Relaxed structures: KInCl3

In KInCl3, one In atom in 8 (site 1 of 2) was replaced by Ga or Cd. All runs used one cell of 40 atoms, in which the atoms and the lattice relaxed.

KInCl3 (R3), relaxed in r2SCAN:
{"group": "R3", "cell": {"a": 7.572, "c": 19.151}, "sites": [["Cl", "9b", 0.038, 0.2865, 0.3784], ["Cl", "9b", 0.0823, 0.7165, 0.8919], ["In", "3a", 0, 0, 0.2972], ["In", "3a", 0, 0, 0.7881], ["K", "3a", 0, 0, 0.0003], ["K", "3a", 0, 0, 0.511]]}

KInCl3 (R3), relaxed in r2SCAN+D3(BJ):
{"group": "R3", "cell": {"a": 7.565, "c": 18.655}, "sites": [["Cl", "9b", 0.0362, 0.2859, 0.3792], ["Cl", "9b", 0.0824, 0.7166, 0.8896], ["In", "3a", 0, 0, 0.2965], ["In", "3a", 0, 0, 0.7882], ["K", "3a", 0, 0, 0.0026], ["K", "3a", 0, 0, 0.5143]]}

Ga substituting for In (site 1 of 2) in KInCl3 (R3), 1 in 8, relaxed in r2SCAN:
{"group": "R3", "cell": {"a": 15.094, "c": 18.992}, "sites": [["Cl", "9b", 0.0129, 0.7063, 0.5599], ["Cl", "9b", 0.017, 0.2111, 0.5547], ["Cl", "9b", 0.0217, 0.1501, 0.2284], ["Cl", "9b", 0.0432, 0.3565, 0.7082], ["Cl", "9b", 0.0457, 0.8626, 0.7103], ["Cl", "9b", 0.1421, 0.1267, 0.3826], ["Cl", "9b", 0.1469, 0.6925, 0.7127], ["Cl", "9b", 0.1807, 0.0469, 0.8873], ["Ga", "3a", 0, 0, 0.7832], ["In", "3a", 0, 0, 0.3003], ["In", "9b", 0.0008, 0.5012, 0.7892], ["In", "9b", 0.1666, 0.3336, 0.6288], ["K", "3a", 0, 0, 0.5158], ["K", "3a", 0, 0, 0.9991], ["K", "9b", 0.0051, 0.5002, 0.5116], ["K", "9b", 0.168, 0.3366, 0.3372]]}

Ga substituting for In (site 1 of 2) in KInCl3 (R3), 1 in 8, relaxed in PBEsol:
{"group": "R3", "cell": {"a": 14.923, "c": 18.875}, "sites": [["Cl", "9b", 0.0109, 0.7076, 0.559], ["Cl", "9b", 0.0142, 0.2107, 0.5548], ["Cl", "9b", 0.0251, 0.1528, 0.2263], ["Cl", "9b", 0.0437, 0.3587, 0.709], ["Cl", "9b", 0.0463, 0.8647, 0.7114], ["Cl", "9b", 0.1442, 0.6903, 0.7128], ["Cl", "9b", 0.1444, 0.1258, 0.3811], ["Cl", "9b", 0.1786, 0.0472, 0.8869], ["Ga", "3a", 0, 0, 0.7863], ["In", "3a", 0, 0, 0.2985], ["In", "9b", 0.0001, 0.4998, 0.2956], ["In", "9b", 0.0009, 0.5011, 0.7903], ["K", "3a", 0, 0, 0.0006], ["K", "3a", 0, 0, 0.5136], ["K", "9b", 0.0052, 0.5011, 0.5115], ["K", "9b", 0.1684, 0.337, 0.3386]]}

Ga substituting for In (site 1 of 2) in KInCl3 (R3), 1 in 8, relaxed in r2SCAN+D3(BJ):
{"group": "R3", "cell": {"a": 15.11, "c": 18.506}, "sites": [["Cl", "9b", 0.0147, 0.8731, 0.6164], ["Cl", "9b", 0.0204, 0.3109, 0.9582], ["Cl", "9b", 0.0256, 0.8149, 0.9528], ["Cl", "9b", 0.0379, 0.6806, 0.1095], ["Cl", "9b", 0.0451, 0.1789, 0.1139], ["Cl", "9b", 0.1396, 0.4542, 0.1149], ["Cl", "9b", 0.1498, 0.0227, 0.7741], ["Cl", "9b", 0.1864, 0.1417, 0.2898], ["Ga", "3a", 0, 0, 0.2162], ["In", "3a", 0, 0, 0.7], ["In", "9b", 0.0016, 0.5012, 0.7055], ["In", "9b", 0.1662, 0.8322, 0.5443], ["K", "3a", 0, 0, 0.48], ["K", "3a", 0, 0, 0.9943], ["K", "9b", 0.0024, 0.5008, 0.9947], ["K", "9b", 0.1649, 0.3368, 0.8188]]}

Cd substituting for In (site 1 of 2) in KInCl3 (R3), 1 in 8, relaxed in r2SCAN:
{"group": "R3", "cell": {"a": 15.005, "c": 18.753}, "sites": [["Cd", "3a", 0, 0, 0.788], ["Cl", "9b", 0.0042, 0.7059, 0.5585], ["Cl", "9b", 0.016, 0.1486, 0.2322], ["Cl", "9b", 0.0181, 0.2202, 0.5472], ["Cl", "9b", 0.048, 0.8798, 0.7116], ["Cl", "9b", 0.0511, 0.3718, 0.7026], ["Cl", "9b", 0.1369, 0.687, 0.7123], ["Cl", "9b", 0.1396, 0.1317, 0.3884], ["Cl", "9b", 0.1642, 0.0504, 0.877], ["In", "3a", 0, 0, 0.305], ["In", "9b", 0.0001, 0.5005, 0.7913], ["In", "9b", 0.1665, 0.8299, 0.6249], ["K", "3a", 0, 0, 0.0094], ["K", "3a", 0, 0, 0.5242], ["K", "9b", 0.0096, 0.5025, 0.5126], ["K", "9b", 0.1655, 0.3427, 0.3428]]}

Cd substituting for In (site 1 of 2) in KInCl3 (R3), 1 in 8, relaxed in PBEsol:
{"group": "R3", "cell": {"a": 14.828, "c": 18.726}, "sites": [["Cd", "3a", 0, 0, 0.7894], ["Cl", "9b", 0.0028, 0.7093, 0.557], ["Cl", "9b", 0.0134, 0.2185, 0.5489], ["Cl", "9b", 0.0201, 0.1517, 0.2294], ["Cl", "9b", 0.0474, 0.8792, 0.7139], ["Cl", "9b", 0.0519, 0.3734, 0.7057], ["Cl", "9b", 0.133, 0.6832, 0.7119], ["Cl", "9b", 0.1426, 0.1305, 0.3856], ["Cl", "9b", 0.1637, 0.0487, 0.8781], ["In", "3a", 0, 0, 0.3023], ["In", "9b", 0.0005, 0.5002, 0.7923], ["In", "9b", 0.1666, 0.8307, 0.6258], ["K", "3a", 0, 0, 0.0082], ["K", "3a", 0, 0, 0.5193], ["K", "9b", 0.0086, 0.5047, 0.5121], ["K", "9b", 0.1655, 0.3425, 0.3432]]}

Cd substituting for In (site 1 of 2) in KInCl3 (R3), 1 in 8, relaxed in r2SCAN+D3(BJ):
{"group": "R3", "cell": {"a": 14.984, "c": 18.299}, "sites": [["Cd", "3a", 0, 0, 0.2134], ["Cl", "9b", 0.008, 0.8683, 0.6092], ["Cl", "9b", 0.0107, 0.2946, 0.9663], ["Cl", "9b", 0.0229, 0.8067, 0.9517], ["Cl", "9b", 0.0339, 0.6699, 0.1083], ["Cl", "9b", 0.0513, 0.1638, 0.125], ["Cl", "9b", 0.1319, 0.4441, 0.1245], ["Cl", "9b", 0.1486, 0.0164, 0.7688], ["Cl", "9b", 0.1677, 0.1198, 0.2916], ["In", "3a", 0, 0, 0.6938], ["In", "9b", 0.0036, 0.5042, 0.7097], ["In", "9b", 0.1666, 0.8318, 0.5417], ["K", "3a", 0, 0, 0.4689], ["K", "3a", 0, 0, 0.9867], ["K", "9b", 0.0084, 0.4986, 0.9872], ["K", "9b", 0.1657, 0.3437, 0.8181]]}
